Crystal record: CdZn4Se4Te (R3m)

The starting structure is that of CdZn4Se5 (R3m), with 1/5 of the Se replaced by Te in one ordered arrangement.

The geometry is from HSE06 (our DFT code, 420 eV cutoff) under symmetry constraints. Single-point runs followed with r2SCAN+SOC (our DFT code) and the hybrid HISS+SOC (our DFT code). Values from r2SCAN (our DFT code) follow a separate relaxation.

Computing times, on virtual CPUs of a shared AMD EPYC server
Method | k-points | One run
HSE06 (our DFT code) | 7×7×7 | 80 s on 16 CPUs
HSE06 (VASP) | 4×4×4 | not given
r2SCAN (our DFT code) | 7×7×7 | 2.9 min on 1 CPU
r2SCAN+SOC (our DFT code) | 7×7×7 | 2 min on 4 CPUs
HISS+SOC (our DFT code) | 4×4×4 | 9.3 min on 12 CPUs
One run is the wall time to compute the 10-atom cell from scratch, at fixed geometry with those k-points, plus any analysis of its bands, orbitals and charges, which differs between methods. Semilocal runs correct the energies, forces and stresses of HSE06 (VASP) and HISS+SOC (our DFT code) for a coarse k-mesh, and a single run's time leaves them out.

HISS is a doubly range-separated hybrid on PBE, with exact exchange only at middle range.

data_CdZn4Se4Te
_symmetry_space_group_name_H-M 'R3m'
_symmetry_Int_Tables_number 160
_cell_length_a 4.137
_cell_length_b 4.137
_cell_length_c 51.323
_cell_angle_alpha 90
_cell_angle_beta 90
_cell_angle_gamma 120
loop_
_atom_site_label
_atom_site_fract_x
_atom_site_fract_y
_atom_site_fract_z
Zn1 0 0 0.4045
Zn2 0 0 0.8009
Zn3 0 0 0.1974
Zn4 0 0 0.5939
Se1 0 0 0.056
Se2 0 0 0.4525
Se3 0 0 0.849
Se4 0 0 0.2455
Cd1 0 0 0.0048
Te1 0 0 0.6454

Cd has 1 Se at 2.63 and 3 Te at 2.74 Å.

At 0 K, PBEsol in our DFT code finds no imaginary vibration at the zone centre.

Property | Method and value
Band gap (eV) | HSE06 gives 0.66, r2SCAN gives 0.24, r2SCAN+SOC gives 0.00, HISS+SOC gives 0.64
Formation energy (eV/atom) | HSE06 gives −0.759, r2SCAN gives −0.727
Volume per atom (Å³) | HSE06 gives 25.36, r2SCAN gives 24.97
Harmonic-mean electron mass (m_e) | HISS+SOC gives 0.129
Harmonic-mean hole mass (m_e) | HISS+SOC gives 0.29

In HSE06 the gap is direct; the valence edge is mainly Te p; the conduction edge is mainly Zn s and Se s.